Relaxed structures: CdSe

One point defect at a time was put into CdSe: Cd vacancy; Cd interstitial; O interstitial. The perfect cell has 32 atoms. Its lattice was held, and the atoms relaxed.

A neutral Cd interstitial in CdSe (F-43m), 32-atom cell, relaxed in PBE (VASP):
{"group": "I-43m", "cell": {"a": 12.415}, "sites": [["Cd", "2a", 0, 0, 0], ["Cd", "8c", 0.2413, 0.2413, 0.2413], ["Cd", "12d", 0, 0.25, 0.5], ["Cd", "12e", 0, 0, 0.2522], ["Se", "8c", 0.1347, 0.1347, 0.8653], ["Se", "24g", 0.1232, 0.1232, 0.3762]]}

A neutral O interstitial in CdSe (F-43m), 32-atom cell, relaxed in PBE (VASP):
33
Lattice="6.2076 -6.2076 -6.2076 6.2076 6.2076 6.2076 6.2076 -6.2076 6.2076" pbc="T T T"
Cd 6.263 -6.084 -6.025
Se 7.778 -7.765 -4.551
Se 4.629 -4.608 -4.555
Cd 9.325 -6.197 -3.04
Se 10.858 -7.743 -1.507
Se 7.76 -4.611 -1.538
Se 4.639 -1.547 -1.507
Se 11.242 -1.931 -0.993
Cd 9.334 -9.321 0.013
Cd 6.195 -6.166 -0.003
Cd 12.387 -6.121 -0.018
Cd 6.217 -0.023 0.013
Cd 9.188 -3.159 0.182
Se 7.805 -7.704 1.501
Se 13.895 -7.748 1.494
Se 4.644 -4.584 1.494
Se 10.869 -4.674 1.656
Se 7.712 -1.525 1.652
Cd 12.412 -9.249 3.139
Cd 6.145 -3.101 3.139
Cd 9.3 -6.221 3.168
Cd 12.471 -3.159 3.19
Cd 9.328 -0.017 3.187
Se 7.723 1.588 4.593
Se 7.715 -4.657 4.67
Se 14.058 -4.747 4.681
Se 10.893 -1.581 4.694
Cd 9.27 -3.092 6.205
Cd 9.224 3.131 6.189
Se 10.808 -4.701 7.709
Cd 12.424 -3.113 9.066
Cd 9.297 0.015 9.145
O 10.81 -1.499 9.689
